Relaxed structures: Zn3GeO4

Biaxial strain was applied to Zn3GeO4 in the (0001) plane. Positive strain is tensile. Indices refer to the conventional cell of the ordered crystal (R3m). The atoms and the rest of the lattice relaxed, so that the only stress is the imposed one.

Zn3GeO4 (R3m), relaxed in r2SCAN+rVV10 (VASP):
{"group": "R3m", "cell": {"a": 3.291, "c": 30.871}, "sites": [["Ge", "3a", 0, 0, 0.9851], ["O", "3a", 0, 0, 0.3071], ["O", "3a", 0, 0, 0.5033], ["O", "3a", 0, 0, 0.753], ["O", "3a", 0, 0, 0.9202], ["Zn", "3a", 0, 0, 0.0649], ["Zn", "3a", 0, 0, 0.5668], ["Zn", "3a", 0, 0, 0.8166]]}

Zn3GeO4 (R3m), relaxed in vdW-DF2 (SIESTA):
{"group": "R3m", "cell": {"a": 3.434, "c": 31.947}, "sites": [["Ge", "3a", 0, 0, 0.9857], ["O", "3a", 0, 0, 0.3071], ["O", "3a", 0, 0, 0.5022], ["O", "3a", 0, 0, 0.7528], ["O", "3a", 0, 0, 0.918], ["Zn", "3a", 0, 0, 0.0669], ["Zn", "3a", 0, 0, 0.5667], ["Zn", "3a", 0, 0, 0.8176]]}

Zn3GeO4 (R3m), +0.5% biaxial strain in the (0001) plane, relaxed in r2SCAN+rVV10 (VASP):
{"group": "R3m", "cell": {"a": 3.307, "c": 30.755}, "sites": [["Ge", "3a", 0, 0, 0.015], ["O", "3a", 0, 0, 0.08], ["O", "3a", 0, 0, 0.2471], ["O", "3a", 0, 0, 0.4969], ["O", "3a", 0, 0, 0.6928], ["Zn", "3a", 0, 0, 0.1833], ["Zn", "3a", 0, 0, 0.433], ["Zn", "3a", 0, 0, 0.935]]}

Zn3GeO4 (R3m), +0.5% biaxial strain in the (0001) plane, relaxed in rev-vdW-DF2 (VASP):
{"group": "R3m", "cell": {"a": 3.347, "c": 31.007}, "sites": [["Ge", "3a", 0, 0, 0.985], ["O", "3a", 0, 0, 0.3075], ["O", "3a", 0, 0, 0.5029], ["O", "3a", 0, 0, 0.7527], ["O", "3a", 0, 0, 0.9197], ["Zn", "3a", 0, 0, 0.0653], ["Zn", "3a", 0, 0, 0.5669], ["Zn", "3a", 0, 0, 0.8169]]}

Zn3GeO4 (R3m), +0.5% biaxial strain in the (0001) plane, relaxed in vdW-DF2 (SIESTA):
{"group": "R3m", "cell": {"a": 3.451, "c": 31.836}, "sites": [["Ge", "3a", 0, 0, 0.2437], ["O", "3a", 0, 0, 0.3114], ["O", "3a", 0, 0, 0.4765], ["O", "3a", 0, 0, 0.7272], ["O", "3a", 0, 0, 0.9219], ["Zn", "3a", 0, 0, 0.1622], ["Zn", "3a", 0, 0, 0.4115], ["Zn", "3a", 0, 0, 0.6625]]}

Zn3GeO4 (R3m), +1% biaxial strain in the (0001) plane, relaxed in r2SCAN+rVV10 (VASP):
{"group": "R3m", "cell": {"a": 3.323, "c": 30.625}, "sites": [["Ge", "3a", 0, 0, 0.9848], ["O", "3a", 0, 0, 0.3072], ["O", "3a", 0, 0, 0.503], ["O", "3a", 0, 0, 0.7528], ["O", "3a", 0, 0, 0.9198], ["Zn", "3a", 0, 0, 0.0653], ["Zn", "3a", 0, 0, 0.567], ["Zn", "3a", 0, 0, 0.817]]}

Zn3GeO4 (R3m), +1% biaxial strain in the (0001) plane, relaxed in rev-vdW-DF2 (VASP):
{"group": "R3m", "cell": {"a": 3.364, "c": 30.891}, "sites": [["Ge", "3a", 0, 0, 0.9848], ["O", "3a", 0, 0, 0.3077], ["O", "3a", 0, 0, 0.5027], ["O", "3a", 0, 0, 0.7526], ["O", "3a", 0, 0, 0.9195], ["Zn", "3a", 0, 0, 0.0654], ["Zn", "3a", 0, 0, 0.5671], ["Zn", "3a", 0, 0, 0.8171]]}

Zn3GeO4 (R3m), +1% biaxial strain in the (0001) plane, relaxed in vdW-DF2 (SIESTA):
{"group": "R3m", "cell": {"a": 3.469, "c": 31.726}, "sites": [["Ge", "3a", 0, 0, 0.0147], ["O", "3a", 0, 0, 0.0823], ["O", "3a", 0, 0, 0.2474], ["O", "3a", 0, 0, 0.498], ["O", "3a", 0, 0, 0.6924], ["Zn", "3a", 0, 0, 0.1822], ["Zn", "3a", 0, 0, 0.4332], ["Zn", "3a", 0, 0, 0.9329]]}

Zn3GeO4 (R3m), +1.5% biaxial strain in the (0001) plane, relaxed in r2SCAN+rVV10 (VASP):
{"group": "R3m", "cell": {"a": 3.34, "c": 30.509}, "sites": [["Ge", "3a", 0, 0, 0.0153], ["O", "3a", 0, 0, 0.0804], ["O", "3a", 0, 0, 0.2473], ["O", "3a", 0, 0, 0.4972], ["O", "3a", 0, 0, 0.6926], ["Zn", "3a", 0, 0, 0.1828], ["Zn", "3a", 0, 0, 0.4328], ["Zn", "3a", 0, 0, 0.9346]]}

Zn3GeO4 (R3m), +1.5% biaxial strain in the (0001) plane, relaxed in rev-vdW-DF2 (VASP):
{"group": "R3m", "cell": {"a": 3.38, "c": 30.775}, "sites": [["Ge", "3a", 0, 0, 0.9847], ["O", "3a", 0, 0, 0.3078], ["O", "3a", 0, 0, 0.5026], ["O", "3a", 0, 0, 0.7525], ["O", "3a", 0, 0, 0.9194], ["Zn", "3a", 0, 0, 0.0656], ["Zn", "3a", 0, 0, 0.5672], ["Zn", "3a", 0, 0, 0.8172]]}

Zn3GeO4 (R3m), +1.5% biaxial strain in the (0001) plane, relaxed in vdW-DF2 (SIESTA):
{"group": "R3m", "cell": {"a": 3.486, "c": 31.617}, "sites": [["Ge", "3a", 0, 0, 0.9852], ["O", "3a", 0, 0, 0.3078], ["O", "3a", 0, 0, 0.5019], ["O", "3a", 0, 0, 0.7526], ["O", "3a", 0, 0, 0.9176], ["Zn", "3a", 0, 0, 0.0672], ["Zn", "3a", 0, 0, 0.5668], ["Zn", "3a", 0, 0, 0.8178]]}

Zn3GeO4 (R3m), +1.5% biaxial strain in the (0001) plane, other dimensions held, relaxed in r2SCAN+rVV10 (VASP):
{"group": "R3m", "cell": {"a": 3.34, "c": 30.878}, "sites": [["Ge", "3a", 0, 0, 0.0154], ["O", "3a", 0, 0, 0.0801], ["O", "3a", 0, 0, 0.2471], ["O", "3a", 0, 0, 0.4969], ["O", "3a", 0, 0, 0.6926], ["Zn", "3a", 0, 0, 0.1832], ["Zn", "3a", 0, 0, 0.433], ["Zn", "3a", 0, 0, 0.9348]]}

Zn3GeO4 (R3m), +1.5% biaxial strain in the (0001) plane, other dimensions held, relaxed in rev-vdW-DF2 (VASP):
{"group": "R3m", "cell": {"a": 3.38, "c": 31.126}, "sites": [["Ge", "3a", 0, 0, 0.9846], ["O", "3a", 0, 0, 0.3078], ["O", "3a", 0, 0, 0.5029], ["O", "3a", 0, 0, 0.7527], ["O", "3a", 0, 0, 0.9196], ["Zn", "3a", 0, 0, 0.0654], ["Zn", "3a", 0, 0, 0.567], ["Zn", "3a", 0, 0, 0.817]]}

Zn3GeO4 (R3m), +1.5% biaxial strain in the (0001) plane, other dimensions held, relaxed in vdW-DF2 (SIESTA):
{"group": "R3m", "cell": {"a": 3.486, "c": 31.941}, "sites": [["Ge", "3a", 0, 0, 0.9851], ["O", "3a", 0, 0, 0.3077], ["O", "3a", 0, 0, 0.5021], ["O", "3a", 0, 0, 0.7527], ["O", "3a", 0, 0, 0.9177], ["Zn", "3a", 0, 0, 0.067], ["Zn", "3a", 0, 0, 0.5667], ["Zn", "3a", 0, 0, 0.8179]]}
